Monoclinic AuB3Sb3 from first principles

AuB3Sb3 was modelled from AgB3P3 (Pm; itself made from LiC6 by substitution) by replacing Ag by Au, then replacing P by Sb.

PBE: plane-wave DFT (VASP), gave the structure
PET-MAD-S 1.6: machine-learned potential, relaxed for itself

Computing times, on virtual CPUs of a shared server
Method | k-points | One run
PBE (VASP) | 7×8×7 | 2.9 min on 1 CPU
SCAN (VASP) | 7×8×7 | 6.3 min on 2 CPUs
PET-MAD-S 1.6 | n/a | under 1 s on 1 CPU
One run is the wall time to compute the 7-atom cell from scratch, at fixed geometry with those k-points, plus any analysis of its bands, orbitals and charges, which differs between methods.

The cell's proportions changed by 23% as it relaxed. A machine-learned potential finds that this structure, once disturbed, distorts and gains at least 105 meV per atom. The density of states is a broadened average over interpolated bands, and can be 20% or more from the value at the Fermi level itself.

Monoclinic, Pm (No. 6), with a = 6.501 Å, b = 4.081 Å, c = 6.716 Å, β = 117.9°
B 1b (0.435, 1/2, 0.027), 1b (0.715, 1/2, 0.739), 1b (0.647, 1/2, 0.958)
Sb 1b (0.998, 1/2, 0.311), 1b (0.072, 1/2, 0.757), 1b (0.447, 1/2, 0.359)
Au 1a (0.685, 0, 0.849)

At 0 K, PET-MAD-S 1.6 finds it unstable, with imaginary vibration at the zone centre (down to 75i cm⁻¹). In PBE it is unstable against its elements.

Method | Formation energy (eV/atom) | Volume per atom (Å³) | Density of states at E_F (states/eV per atom)
PBE | 0.584 | 22.50 | 0.37
PET-MAD-S 1.6 | 0.606 | 22.08 | n/a

It has no band gap in PBE.